Relaxed structures from a DFT study of interstitial As in GaP (F-43m)

They can include metastable forms and reference structures, such as a clean host or a free molecule. Learned potentials proposed many of the starting structures, and made any amorphous part.

A periodic cell (AsGa27P27, charge -3), relaxed in r2SCAN:
55
Lattice="-8.178 0 8.178 0 8.178 8.178 -8.178 8.178 0" pbc="T T T"
Ga -8.159 10.862 2.744
P -6.805 6.756 4.041
P -9.54 9.465 4.028
P -4.051 4.042 4.056
Ga -5.42 5.425 5.42
Ga -8.173 8.131 5.409
Ga -10.836 10.854 5.408
Ga -5.434 10.873 5.438
Ga -5.952 0.599 5.958
P -6.793 4.078 6.795
P -9.543 6.758 6.777
P -4.04 6.753 6.808
P -6.792 9.463 6.794
P -12.184 9.627 6.828
P -9.514 12.182 6.762
Ga -7.626 0.536 7.636
P -7.834 14.671 7.821
Ga -10.912 8.141 8.13
Ga -8.167 5.43 8.168
Ga -5.409 8.13 8.175
Ga -8.15 10.856 8.158
Ga -2.737 10.857 8.161
Ga -13.556 10.951 8.208
Ga -10.845 13.541 8.184
P -9.445 14.896 9.444
P -9.532 4.046 9.534
P -12.283 6.782 9.49
P -6.774 6.755 9.547
P -9.513 9.467 9.516
P -4.024 9.46 9.545
P -6.754 12.181 9.522
P -14.934 9.617 9.569
P -12.216 12.25 9.552
Ga -5.401 10.85 10.84
Ga -8.182 13.541 10.846
Ga -10.886 5.445 10.882
Ga -8.129 8.14 10.913
Ga -13.629 8.152 10.86
Ga -10.881 10.838 10.878
Ga -13.58 13.545 10.931
Ga -10.841 16.161 10.852
P -6.828 9.624 12.186
P -9.552 12.248 12.214
P -12.241 14.915 12.241
P -9.495 6.782 12.28
P -12.251 9.483 12.254
P -15.02 12.201 12.264
Ga -10.86 8.151 13.632
Ga -8.21 10.95 13.554
Ga -10.925 13.546 13.58
Ga -16.266 13.709 13.746
As -13.961 14.657 13.946
P -9.563 9.61 14.938
P -12.25 12.196 15.023
Ga -13.75 13.708 16.254

A periodic cell (AsGa27P27, charge -1), relaxed in r2SCAN:
55
Lattice="-8.178 0 8.178 0 8.178 8.178 -8.178 8.178 0" pbc="T T T"
Ga -5.436 5.425 0.012
Ga -8.154 10.858 2.708
P -6.791 6.794 4.046
P -9.53 9.491 4.046
P -4.057 4.058 4.061
Ga -5.323 0.289 5.326
Ga -8.167 2.78 5.41
Ga -0.028 5.428 5.442
Ga -5.411 5.451 5.411
Ga -8.163 8.152 5.421
Ga -10.862 10.871 5.415
P -6.788 4.104 6.79
P -9.536 6.795 6.794
P -4.046 6.794 6.793
P -6.795 9.491 6.798
P -12.206 9.608 6.828
P -9.548 12.182 6.771
P -7.679 14.533 7.675
Ga -8.221 0.228 8.213
Ga -5.412 2.78 8.169
Ga -8.169 5.449 8.17
Ga -10.895 8.16 8.153
Ga -5.419 8.153 8.165
Ga -8.153 10.872 8.155
Ga -2.697 10.859 8.162
Ga -10.855 13.599 8.15
P -9.515 4.055 9.524
P -12.254 6.796 9.514
P -6.793 6.796 9.54
P -9.522 9.515 9.524
P -4.04 9.49 9.534
P -14.93 9.585 9.528
P -6.762 12.181 9.544
P -12.237 12.28 9.541
P -9.512 14.962 9.513
Ga -8.146 13.598 10.849
Ga -10.879 5.43 10.879
Ga -13.607 8.166 10.871
Ga -8.153 8.162 10.896
Ga -10.883 10.891 10.884
Ga -5.409 10.871 10.862
Ga -13.63 13.598 10.926
Ga -10.865 16.264 10.872
P -12.247 9.525 12.247
P -6.825 9.607 12.209
P -15.018 12.186 12.233
P -9.536 12.281 12.234
P -12.227 14.973 12.23
P -9.517 6.8 12.253
Ga -10.874 8.169 13.607
Ga -13.615 10.882 13.62
Ga -10.921 13.597 13.629
As -14.111 14.546 14.105
P -9.53 9.588 14.929
P -12.217 12.178 15.021

A periodic cell (AsGa27P27, charge +1), relaxed in r2SCAN:
55
Lattice="-8.178 0 8.178 0 8.178 8.178 -8.178 8.178 0" pbc="T T T"
Ga -2.765 5.419 2.717
Ga -0.248 2.664 2.773
Ga -5.409 8.069 2.773
P -4.103 4.043 4.078
P -6.839 6.76 4.083
P -9.595 9.439 4.152
Ga -2.744 2.696 5.439
Ga -5.464 5.418 5.417
Ga -0.08 5.456 5.437
Ga -2.772 8.157 5.411
Ga -8.168 8.105 5.482
Ga -5.45 10.846 5.482
P -6.827 4.055 6.75
P -4.131 6.8 6.781
P -12.207 9.438 6.767
P -6.841 9.515 6.814
P -9.562 12.24 6.799
P -9.505 6.729 6.854
Ga -5.409 2.663 7.935
Ga -2.747 5.454 8.105
Ga -0.128 8.068 8.055
Ga -8.127 5.346 8.233
Ga -10.876 8.103 8.192
Ga -5.464 8.18 8.154
Ga -8.194 10.886 8.167
Ga -2.761 10.863 8.159
Ga -5.481 13.598 8.165
P -9.61 4.055 9.532
P -12.277 6.76 9.522
P -6.85 6.856 9.511
As -15.012 9.404 9.528
P -9.547 9.515 9.52
P -4.104 9.509 9.537
P -6.832 12.236 9.529
P -9.584 14.941 9.52
P -12.245 12.184 9.553
P -14.282 11.586 10.258
Ga -5.442 5.693 10.921
Ga -8.206 8.181 10.895
Ga -2.743 8.153 10.88
Ga -10.878 10.846 10.911
Ga -5.471 10.876 10.889
Ga -8.197 13.599 10.879
P -9.58 6.802 12.229
P -12.289 9.517 12.249
P -6.824 9.508 12.257
P -14.989 12.184 12.296
P -9.548 12.239 12.252
P -12.21 14.997 12.326
Ga -5.478 8.152 13.616
Ga -8.2 10.865 13.598
Ga -10.881 13.568 13.659
P -9.591 9.518 14.945
P -12.288 12.237 14.992
P -15.016 14.941 14.955

A periodic cell (AsGa27P27, charge +3), relaxed in r2SCAN:
55
Lattice="-8.178 0 8.178 0 8.178 8.178 -8.178 8.178 0" pbc="T T T"
Ga -0.216 2.736 2.736
Ga -2.776 5.412 2.707
Ga -5.453 7.962 2.732
P -4.126 4.059 4.058
P -6.867 6.762 4.096
P -9.604 9.495 4.097
Ga -2.775 2.711 5.408
Ga -5.473 5.413 5.409
Ga -8.21 8.161 5.433
Ga -0.107 5.477 5.488
Ga -2.698 8.074 5.481
Ga -5.497 10.899 5.61
P -6.87 4.1 6.761
P -9.566 6.809 6.792
P -4.148 6.786 6.788
P -12.269 9.496 6.756
P -6.867 9.494 6.826
P -9.569 12.21 6.789
Ga -5.45 2.737 7.965
Ga -0.165 7.999 8.019
Ga -8.218 5.447 8.143
Ga -2.685 5.481 8.073
Ga -10.93 8.16 8.146
Ga -5.471 8.171 8.171
Ga -8.19 10.89 8.173
Ga -2.77 10.872 8.176
Ga -5.492 13.591 8.175
P -9.598 4.1 9.492
P -12.266 6.764 9.493
P -6.87 6.818 9.49
As -15.032 9.491 9.512
P -9.54 9.492 9.493
P -4.118 9.519 9.523
P -6.833 12.234 9.525
P -9.584 14.943 9.546
P -12.313 12.207 9.552
Ga -5.48 5.606 10.884
Ga -8.192 8.169 10.886
Ga -2.767 8.173 10.874
P -13.638 10.885 10.889
Ga -10.747 10.897 10.869
Ga -5.479 10.876 10.881
Ga -8.183 13.588 10.87
P -9.573 6.784 12.209
P -6.839 9.517 12.24
P -12.324 9.554 12.214
P -14.99 12.21 12.224
P -9.538 12.275 12.277
P -12.264 14.999 12.274
Ga -5.49 8.171 13.591
Ga -8.185 10.87 13.59
Ga -10.919 13.626 13.621
P -9.585 9.545 14.954
P -12.265 12.273 15
P -14.997 14.944 14.954

A periodic cell (AsGa27P27, charge -2, atomic moments summing to 0.6 μB), relaxed in r2SCAN:
55
Lattice="-8.178 0 8.178 0 8.178 8.178 -8.178 8.178 0" pbc="T T T"
Ga -8.153 10.849 2.701
P -6.802 6.775 4.041
P -9.531 9.471 4.015
P -4.049 4.05 4.052
Ga -5.409 5.445 5.409
Ga -8.17 8.146 5.41
Ga -10.85 10.846 5.386
Ga -5.432 10.871 5.439
Ga -8.164 13.643 5.547
Ga -5.808 0.49 5.809
P -6.789 4.107 6.789
P -9.54 6.779 6.783
P -4.038 6.772 6.804
P -6.788 9.469 6.796
P -12.194 9.641 6.848
P -9.548 12.155 6.777
Ga -7.656 0.445 7.659
P -7.83 14.605 7.819
Ga -10.911 8.142 8.142
Ga -5.548 13.643 8.148
Ga -8.17 5.446 8.17
Ga -5.406 8.142 8.175
Ga -8.153 10.844 8.158
Ga -2.691 10.847 8.161
Ga -13.547 11.007 8.208
Ga -10.858 13.559 8.18
P -9.447 14.901 9.447
P -9.52 4.052 9.528
P -12.278 6.775 9.494
P -6.782 6.777 9.546
P -9.524 9.479 9.525
P -4.011 9.47 9.537
P -14.896 9.613 9.521
P -6.77 12.155 9.549
P -12.221 12.29 9.577
Ga -10.88 5.439 10.876
Ga -8.143 8.142 10.911
Ga -13.615 8.152 10.859
Ga -5.383 10.846 10.853
Ga -10.886 10.858 10.883
Ga -8.176 13.559 10.859
Ga -10.844 16.17 10.854
Ga -13.608 13.589 10.953
P -6.851 9.64 12.195
P -15.026 12.182 12.25
P -9.576 12.287 12.219
P -9.5 6.776 12.274
P -12.248 9.495 12.25
P -12.273 14.977 12.278
Ga -8.211 11.004 13.548
Ga -10.859 8.152 13.616
Ga -10.946 13.587 13.608
As -14.031 14.546 14.015
P -9.52 9.608 14.902
P -12.234 12.176 15.032

A periodic cell (AsGa27P27, atomic moments summing to 0.5 μB), relaxed in r2SCAN:
55
Lattice="-8.178 0 8.178 0 8.178 8.178 -8.178 8.178 0" pbc="T T T"
As -7.664 9.1 2.207
Ga -2.712 0.013 2.716
Ga -5.447 2.738 2.728
Ga -2.729 5.442 2.741
Ga -8.171 5.458 2.714
Ga -5.336 8.099 2.766
P -4.084 4.081 4.103
P -6.788 6.781 4.112
P -9.587 9.562 4.133
Ga -8.17 2.741 5.447
Ga -5.446 5.448 5.449
Ga -10.901 5.465 5.446
Ga -8.168 8.194 5.436
Ga -5.454 0.008 5.458
Ga -0.016 5.441 5.457
Ga -10.926 10.878 5.475
P -6.845 4.147 6.801
P -9.544 6.845 6.795
P -4.087 6.816 6.81
P -12.26 9.545 6.808
P -6.81 9.555 6.804
P -9.557 12.258 6.808
Ga -5.356 2.955 8.097
Ga -0.053 8.093 8.065
Ga -10.9 2.733 8.178
Ga -2.73 5.444 8.17
Ga -8.183 5.521 8.167
Ga -10.906 8.184 8.174
Ga -5.438 8.201 8.164
Ga -8.184 10.914 8.169
Ga -5.451 13.621 8.175
P -14.189 9.094 8.738
P -9.57 4.162 9.501
P -12.211 6.752 9.542
P -6.813 6.856 9.537
P -9.547 9.551 9.538
P -4.078 9.554 9.539
P -6.814 12.261 9.536
P -9.571 14.953 9.509
P -12.249 12.331 9.578
Ga -5.447 5.525 10.909
Ga -8.187 8.198 10.911
Ga -10.898 10.921 10.897
Ga -8.321 3.026 11.051
P -9.541 6.813 12.267
P -12.256 9.556 12.26
P -6.812 9.551 12.272
P -14.953 12.342 12.298
P -9.535 12.278 12.264
P -12.253 15.024 12.273
Ga -10.902 8.178 13.627
Ga -13.629 10.911 13.622
P -14.998 14.934 14.944
P -9.536 9.557 14.985
P -12.258 12.269 14.984

A periodic cell (AsGa27P27, charge +2, atomic moments summing to 0.5 μB), relaxed in r2SCAN:
55
Lattice="-8.178 0 8.178 0 8.178 8.178 -8.178 8.178 0" pbc="T T T"
Ga -0.237 2.679 2.743
Ga -2.763 5.427 2.717
Ga -5.407 8.06 2.78
P -4.111 4.062 4.074
P -6.846 6.773 4.087
P -9.603 9.457 4.126
Ga -2.763 2.704 5.42
Ga -5.467 5.429 5.421
Ga -2.74 8.143 5.438
Ga -0.101 5.492 5.483
Ga -8.198 8.118 5.458
Ga -5.432 10.82 5.525
P -6.845 4.075 6.764
P -9.56 6.755 6.811
P -4.124 6.794 6.782
P -12.234 9.454 6.755
P -6.857 9.498 6.808
P -9.559 12.218 6.795
Ga -5.438 2.676 7.941
Ga -0.139 8.056 8.04
Ga -2.692 5.491 8.076
Ga -5.464 8.169 8.149
Ga -8.198 5.396 8.165
Ga -10.912 8.119 8.175
Ga -8.188 10.879 8.171
Ga -2.763 10.863 8.17
Ga -5.476 13.583 8.179
P -9.598 4.076 9.517
P -12.281 6.767 9.519
P -6.878 6.835 9.482
As -15.033 9.421 9.506
P -9.551 9.501 9.505
P -4.124 9.513 9.529
P -12.222 12.191 9.521
P -6.841 12.236 9.527
P -9.568 14.943 9.537
P -13.995 11.366 10.541
Ga -5.467 5.693 10.89
Ga -8.205 8.174 10.895
Ga -2.757 8.165 10.864
Ga -10.838 10.826 10.925
Ga -5.471 10.893 10.886
Ga -8.186 13.593 10.888
P -9.575 6.796 12.231
P -6.828 9.52 12.236
P -12.269 9.499 12.268
P -15.014 12.186 12.316
P -9.548 12.241 12.256
P -12.236 15.001 12.3
Ga -5.497 8.163 13.599
Ga -8.193 10.866 13.596
Ga -10.914 13.567 13.628
P -9.586 9.534 14.952
P -12.282 12.238 14.993
P -14.997 14.939 14.97

A periodic cell (AsGa64P64, charge -3), relaxed in r2SCAN:
129
Lattice="-10.904 0 10.904 0 10.904 10.904 -10.904 10.904 0" pbc="T T T"
Ga -2.746 2.746 0.013
Ga -0.012 2.748 2.748
P -4.084 4.083 4.084
P -6.818 6.806 4.067
P -9.561 9.519 4.056
P -12.275 12.245 4.059
Ga -8.15 2.745 5.42
Ga -5.438 5.47 5.438
Ga -8.181 8.182 5.425
Ga -10.906 10.893 5.424
Ga -13.631 13.594 5.431
Ga -10.879 16.324 5.466
P -6.799 4.109 6.799
P -9.536 6.817 6.803
P -4.066 6.805 6.819
P -12.274 9.535 6.801
P -6.806 9.528 6.807
P -15.003 12.25 6.79
P -9.542 12.251 6.805
P -12.276 14.955 6.79
Ga -5.419 2.746 8.15
Ga -8.175 5.457 8.176
Ga -10.91 8.176 8.167
Ga -5.425 8.181 8.181
Ga -13.653 10.893 8.168
Ga -8.17 10.897 8.171
Ga -10.906 13.621 8.173
Ga -13.607 16.319 8.18
Ga -8.7 0.634 8.702
P -9.539 4.109 9.539
P -12.273 6.82 9.541
P -6.802 6.817 9.537
P -15.023 9.52 9.513
P -9.538 9.533 9.539
P -12.274 12.25 9.535
P -6.804 12.25 9.543
P -14.984 14.988 9.529
P -9.537 14.967 9.537
P -12.277 17.66 9.515
P -4.056 9.518 9.561
P -17.654 12.41 9.582
Ga -10.383 0.575 10.384
P -10.6 20.149 10.593
Ga -10.902 5.459 10.902
Ga -13.655 8.184 10.896
Ga -8.166 8.176 10.911
Ga -16.395 10.898 10.867
Ga -10.908 10.897 10.908
Ga -5.423 10.892 10.907
Ga -13.637 13.619 10.903
Ga -8.173 13.62 10.906
Ga -10.901 16.344 10.902
Ga -5.463 16.323 10.879
Ga -16.333 16.36 10.901
Ga -13.612 19.008 10.932
Ga -19.019 13.732 10.967
P -17.764 9.549 12.229
P -12.229 20.353 12.229
P -12.275 4.108 12.276
P -15.01 6.806 12.256
P -9.541 6.821 12.274
P -12.271 9.528 12.272
P -6.801 9.535 12.275
P -15.005 12.244 12.253
P -9.534 12.249 12.275
P -4.058 12.244 12.277
P -20.402 12.398 12.321
P -12.264 14.969 12.265
P -6.789 14.954 12.275
P -17.674 15.063 12.306
P -15 17.693 12.276
P -9.514 17.658 12.278
Ga -13.636 5.472 13.636
Ga -16.387 8.191 13.593
Ga -19.11 10.909 13.599
Ga -13.634 10.904 13.634
Ga -16.355 13.62 13.623
Ga -10.903 13.618 13.637
Ga -5.43 13.592 13.632
Ga -13.628 16.334 13.629
Ga -8.177 16.318 13.607
Ga -19.077 16.365 13.644
Ga -10.93 19.008 13.611
Ga -16.34 19.069 13.644
Ga -13.575 21.716 13.577
Ga -10.896 8.184 13.656
Ga -8.167 10.892 13.655
P -12.256 6.805 15.011
P -14.992 9.522 14.99
P -9.513 9.519 15.024
P -12.253 12.244 15.006
P -6.788 12.249 15.005
P -17.725 12.252 14.981
P -20.443 14.989 14.99
P -14.99 14.965 14.99
P -9.528 14.988 14.984
P -17.708 17.694 14.984
P -12.274 17.694 15
P -14.97 20.454 14.97
Ga -16.348 10.905 16.348
Ga -19.077 13.624 16.349
Ga -10.899 16.36 16.333
Ga -13.643 19.069 16.34
Ga -13.596 8.191 16.385
Ga -10.867 10.898 16.395
Ga -13.624 13.619 16.355
Ga -16.353 16.335 16.353
Ga -19.048 19.014 16.382
Ga -16.355 21.723 16.359
P -14.981 12.252 17.725
P -9.582 12.409 17.654
P -17.72 14.978 17.721
P -12.305 15.062 17.674
P -20.485 17.677 17.719
P -14.982 17.694 17.708
P -17.688 20.374 17.689
P -12.232 9.547 17.761
Ga -10.967 13.732 19.017
Ga -16.38 19.013 19.048
Ga -13.599 10.908 19.11
Ga -16.348 13.624 19.078
Ga -19.08 16.362 19.081
Ga -13.644 16.364 19.076
Ga -21.741 19.183 19.221
As -19.423 20.123 19.419
P -12.321 12.397 20.401
P -14.987 14.987 20.443
P -17.714 17.674 20.486
Ga -19.223 19.182 21.736

A periodic cell (AsGa64P64, charge -1), relaxed in r2SCAN:
129
Lattice="-10.904 0 10.904 0 10.904 10.904 -10.904 10.904 0" pbc="T T T"
Ga -2.737 2.74 0.004
Ga -0.138 0.196 0.133
Ga -8.171 8.132 0.054
Ga -5.449 2.725 2.722
Ga -0.003 2.739 2.736
Ga -2.73 5.462 2.731
Ga -5.462 8.172 2.714
Ga -8.191 10.903 2.718
P -4.089 4.089 4.088
P -6.821 6.807 4.081
P -9.549 9.538 4.078
P -12.274 12.268 4.088
Ga -5.402 0.002 5.402
Ga -2.722 2.726 5.449
Ga -8.167 2.762 5.42
Ga -5.444 5.467 5.443
Ga -8.179 8.18 5.44
Ga -10.908 10.905 5.444
Ga -10.893 16.301 5.432
Ga -2.716 8.172 5.461
Ga -8.175 13.623 5.452
P -6.806 4.105 6.806
P -9.544 6.819 6.807
P -4.082 6.807 6.821
P -12.272 9.543 6.811
P -6.814 9.536 6.813
P -14.989 12.272 6.803
P -9.543 12.26 6.814
P -12.276 14.974 6.807
Ga -7.999 0.285 7.999
Ga -10.907 2.776 8.174
Ga -5.42 2.762 8.166
Ga -8.17 5.467 8.169
Ga -0.06 8.135 8.174
Ga -10.909 8.18 8.173
Ga -5.441 8.18 8.178
Ga -13.639 10.905 8.174
Ga -8.179 10.901 8.177
Ga -2.719 10.904 8.19
Ga -10.908 13.628 8.176
Ga -5.452 13.622 8.175
Ga -13.651 16.307 8.183
Ga -8.179 16.351 8.18
P -9.541 4.122 9.541
P -12.273 6.82 9.54
P -6.808 6.819 9.543
P -15.005 9.538 9.534
P -9.542 9.535 9.541
P -4.08 9.538 9.549
P -12.271 12.26 9.54
P -6.815 12.26 9.543
P -9.542 14.977 9.541
P -12.321 17.642 9.529
P -17.667 12.361 9.557
P -14.998 14.984 9.55
P -10.375 20.003 10.37
Ga -8.174 2.776 10.906
Ga -10.915 5.465 10.914
Ga -13.643 8.179 10.905
Ga -8.174 8.18 10.908
Ga -16.368 10.902 10.888
Ga -10.905 10.902 10.904
Ga -5.445 10.905 10.907
Ga -13.632 13.622 10.909
Ga -8.177 13.628 10.907
Ga -10.906 16.343 10.905
Ga -5.427 16.3 10.894
Ga -16.348 16.362 10.91
Ga -13.608 19.082 10.909
P -12.273 4.095 12.273
P -14.999 6.803 12.261
P -9.54 6.82 12.273
P -12.268 9.536 12.268
P -6.811 9.542 12.272
P -17.732 9.55 12.258
P -20.427 12.329 12.288
P -15.001 12.259 12.266
P -9.541 12.26 12.271
P -4.088 12.268 12.273
P -17.713 15.012 12.277
P -12.27 14.982 12.269
P -6.807 14.974 12.275
P -9.527 17.642 12.317
P -14.991 17.72 12.27
P -12.346 20.47 12.345
Ga -10.906 8.178 13.643
Ga -13.633 10.901 13.632
Ga -8.174 10.905 13.638
Ga -16.358 13.629 13.632
Ga -10.91 13.623 13.631
Ga -8.182 16.309 13.648
Ga -19.079 16.362 13.641
Ga -13.631 16.352 13.63
Ga -16.361 19.074 13.633
Ga -10.909 19.081 13.605
Ga -13.676 21.804 13.676
P -12.259 6.803 15.001
P -14.993 9.527 14.992
P -9.534 9.538 15.004
P -17.721 12.259 14.989
P -12.267 12.259 15.001
P -6.803 12.272 14.989
P -20.438 14.973 14.979
P -14.996 14.993 14.995
P -9.551 14.985 14.997
P -17.726 17.723 15.006
P -12.271 17.721 14.989
P -14.994 20.432 14.993
Ga -10.911 16.362 16.346
Ga -16.353 10.9 16.353
Ga -10.89 10.902 16.367
Ga -13.633 13.629 16.356
Ga -16.363 16.353 16.361
Ga -19.093 19.079 16.392
Ga -13.633 19.074 16.36
P -17.635 20.476 17.635
P -12.26 9.551 17.731
P -14.989 12.26 17.72
P -9.559 12.36 17.667
P -17.722 14.982 17.722
P -12.277 15.012 17.711
P -20.484 17.651 17.688
P -15.005 17.721 17.723
Ga -13.641 16.363 19.078
Ga -16.389 19.077 19.09
As -19.613 20.036 19.616
P -12.291 12.331 20.427
P -14.978 14.973 20.436
P -17.681 17.645 20.483

A periodic cell (AsGa64P64, charge +1), relaxed in r2SCAN:
129
Lattice="-10.904 0 10.904 0 10.904 10.904 -10.904 10.904 0" pbc="T T T"
Ga -5.451 5.446 0.006
Ga -5.448 2.724 2.727
Ga -8.176 5.451 2.728
Ga -2.748 5.462 2.736
Ga -5.438 8.161 2.737
Ga -0.223 2.698 2.789
Ga -8.111 10.815 2.793
P -4.088 4.082 4.097
P -6.808 6.804 4.096
P -9.538 9.508 4.114
P -12.322 12.201 4.166
Ga -5.454 10.905 5.449
Ga -5.452 0.003 5.451
Ga -8.177 2.723 5.455
Ga -10.899 5.447 5.453
Ga -5.446 5.449 5.457
Ga -0.043 5.497 5.472
Ga -13.619 8.169 5.462
Ga -8.167 8.161 5.466
Ga -2.729 8.182 5.457
Ga -10.881 10.872 5.486
Ga -13.651 13.631 5.479
Ga -8.145 13.595 5.523
P -6.807 4.082 6.815
P -9.539 6.811 6.818
P -4.085 6.814 6.819
P -12.257 9.52 6.838
P -6.808 9.538 6.814
P -14.987 12.254 6.821
P -9.54 12.25 6.843
P -12.264 14.994 6.816
Ga -13.606 5.446 8.202
Ga -8.166 5.462 8.156
Ga -2.725 5.452 8.179
Ga -16.346 8.17 8.19
Ga -10.898 8.155 8.201
Ga -5.446 8.183 8.175
Ga -13.621 10.895 8.187
Ga -8.165 10.896 8.185
Ga -2.736 10.894 8.167
Ga -16.329 13.631 8.157
Ga -10.902 13.632 8.184
Ga -5.436 13.618 8.192
Ga -8.177 16.352 8.19
Ga -10.905 19.066 8.172
P -9.536 4.099 9.496
P -6.823 6.828 9.531
P -9.541 9.549 9.536
P -4.085 9.535 9.546
P -17.641 12.202 9.486
P -12.266 12.269 9.542
P -6.809 12.262 9.548
P -14.992 14.994 9.543
P -9.541 14.988 9.547
P -12.265 17.711 9.543
P -12.228 6.777 9.579
P -14.97 9.521 9.55
Ga -8.115 2.698 10.681
Ga -0.099 10.817 10.805
Ga -5.432 5.496 10.861
Ga -13.606 8.155 10.909
Ga -8.164 8.219 10.885
Ga -16.321 10.872 10.927
Ga -10.901 10.908 10.906
Ga -5.444 10.904 10.905
Ga -13.624 13.632 10.905
Ga -8.173 13.629 10.907
Ga -2.739 13.622 10.901
Ga -10.902 16.355 10.906
Ga -13.636 19.066 10.902
Ga -8.177 19.074 10.909
Ga -10.85 5.407 10.957
P -12.311 4.1 12.271
P -14.99 6.811 12.269
P -9.557 6.898 12.251
P -17.694 9.508 12.27
P -12.272 9.55 12.266
P -6.806 9.549 12.271
As -20.446 12.15 12.267
P -14.964 12.25 12.268
P -9.539 12.267 12.269
P -4.083 12.261 12.272
P -17.641 14.953 12.299
P -12.261 14.989 12.267
P -6.813 14.989 12.273
P -14.993 17.71 12.273
P -9.539 17.716 12.269
P -12.283 20.421 12.271
P -19.682 14.333 13.03
Ga -10.923 8.219 13.643
Ga -5.422 8.207 13.623
Ga -13.623 10.896 13.643
Ga -8.175 10.91 13.632
Ga -2.739 10.886 13.626
Ga -10.901 13.629 13.634
Ga -13.618 16.351 13.631
Ga -10.899 19.074 13.631
Ga -8.147 5.731 13.661
Ga -16.284 13.594 13.662
P -12.277 6.828 14.984
P -14.994 9.538 15
P -9.537 9.549 15.001
P -17.71 12.271 15.001
P -12.26 12.262 14.999
P -6.812 12.269 14.995
P -14.962 14.989 15.011
P -9.535 14.99 14.996
P -12.262 17.716 14.995
P -14.981 20.443 15.007
P -20.414 14.952 15.072
P -17.643 17.785 15.068
Ga -8.184 8.207 16.385
Ga -10.903 10.904 16.364
Ga -13.616 13.618 16.372
Ga -16.323 16.328 16.389
P -12.261 9.534 17.723
P -14.994 12.257 17.718
P -9.536 12.261 17.724
P -17.7 14.99 17.75
P -12.261 14.991 17.723
P -20.438 17.711 17.719
P -14.973 17.71 17.739
P -17.705 20.443 17.73
Ga -8.182 10.887 19.069
Ga -10.906 13.622 19.068
P -12.29 12.273 20.421
P -20.441 20.422 20.43
P -14.988 14.991 20.45
P -17.716 17.715 20.45

A periodic cell (AsGa64P64, charge +3), relaxed in r2SCAN:
129
Lattice="-10.904 0 10.904 0 10.904 10.904 -10.904 10.904 0" pbc="T T T"
Ga -2.759 5.466 2.735
Ga -5.438 8.144 2.735
Ga -0.197 2.765 2.769
Ga -8.139 10.698 2.766
P -4.095 4.088 4.09
P -6.814 6.807 4.091
P -9.562 9.498 4.133
P -12.31 12.245 4.132
Ga -2.759 2.733 5.469
Ga -5.455 5.447 5.451
Ga -0.078 5.527 5.533
Ga -8.17 8.144 5.468
Ga -13.628 8.181 5.454
Ga -2.726 8.176 5.464
Ga -5.37 10.822 5.534
Ga -10.914 10.897 5.468
Ga -8.179 13.642 5.65
P -6.815 4.088 6.81
P -9.551 6.816 6.819
P -4.092 6.811 6.812
P -12.271 9.538 6.823
P -6.834 9.536 6.826
P -14.991 12.256 6.818
P -12.272 14.978 6.827
P -9.568 12.241 6.861
Ga -5.437 2.733 8.146
Ga -8.17 5.466 8.147
Ga -13.629 5.456 8.18
Ga -2.726 5.464 8.179
Ga -16.355 8.181 8.182
Ga -10.904 8.183 8.182
Ga -5.441 8.175 8.179
Ga -0.015 8.168 8.17
Ga -13.626 10.906 8.183
Ga -8.17 10.903 8.212
Ga -2.735 10.89 8.17
Ga -10.909 13.639 8.213
Ga -5.442 13.629 8.214
Ga -8.182 16.371 8.214
P -9.563 4.13 9.502
P -12.27 6.822 9.537
P -6.833 6.822 9.54
P -14.986 9.538 9.538
P -9.546 9.544 9.544
P -4.094 9.543 9.544
P -17.678 12.245 9.5
P -12.264 12.261 9.545
P -14.983 14.977 9.537
P -12.263 17.712 9.546
P -6.812 12.271 9.553
P -9.536 14.995 9.553
Ga -8.138 2.764 10.709
Ga -5.37 5.528 10.827
Ga -0.151 10.747 10.754
Ga -10.913 5.469 10.896
Ga -13.626 8.182 10.905
Ga -8.171 8.211 10.902
Ga -2.735 8.168 10.89
Ga -16.341 10.897 10.895
Ga -10.896 10.913 10.913
Ga -5.453 10.907 10.91
Ga -13.596 13.639 10.901
Ga -8.178 13.63 10.915
Ga -2.752 13.627 10.911
Ga -10.899 16.353 10.91
Ga -5.458 16.35 10.914
Ga -8.182 19.057 10.911
P -12.307 4.13 12.246
P -9.567 6.856 12.243
P -17.676 9.498 12.246
P -14.948 12.24 12.241
P -14.99 6.817 12.257
P -12.265 9.544 12.262
P -6.812 9.55 12.273
As -20.452 12.245 12.264
P -9.538 12.27 12.272
P -4.097 12.27 12.273
P -17.726 14.972 12.305
P -12.257 14.995 12.274
P -6.816 14.991 12.271
P -14.989 17.722 12.288
P -9.536 17.709 12.273
P -12.288 20.422 12.291
Ga -8.173 5.641 13.64
Ga -10.908 8.211 13.639
Ga -5.439 8.211 13.63
Ga -13.596 10.903 13.639
Ga -8.178 10.914 13.631
Ga -2.751 10.909 13.63
P -19.061 13.632 13.647
Ga -16.157 13.64 13.631
Ga -10.894 13.63 13.631
Ga -5.462 13.632 13.634
Ga -8.175 16.346 13.634
Ga -13.595 16.37 13.628
Ga -10.898 19.057 13.627
P -12.27 6.822 14.977
P -14.983 9.536 14.974
P -9.537 9.55 14.997
P -17.732 12.296 14.98
P -12.256 12.271 14.998
P -6.817 12.268 14.992
P -20.411 14.973 14.987
P -14.944 15.03 15.03
P -9.538 14.99 14.992
P -12.259 17.725 15.004
P -17.684 17.768 15.03
P -14.987 20.451 15.004
Ga -8.175 13.632 16.347
Ga -10.895 16.35 16.35
Ga -8.181 8.212 16.371
Ga -10.899 10.907 16.355
Ga -5.458 10.912 16.351
Ga -13.595 13.629 16.368
Ga -16.342 16.374 16.372
P -12.265 9.544 17.715
P -14.989 12.293 17.725
P -9.537 12.27 17.712
P -12.261 15.004 17.726
P -20.426 17.722 17.724
P -14.985 17.729 17.728
P -17.708 20.451 17.726
P -17.684 15.03 17.769
Ga -8.18 10.908 19.058
Ga -10.899 13.627 19.057
P -12.287 12.292 20.426
P -20.422 20.422 20.424
P -14.987 15.004 20.452
P -17.709 17.725 20.454
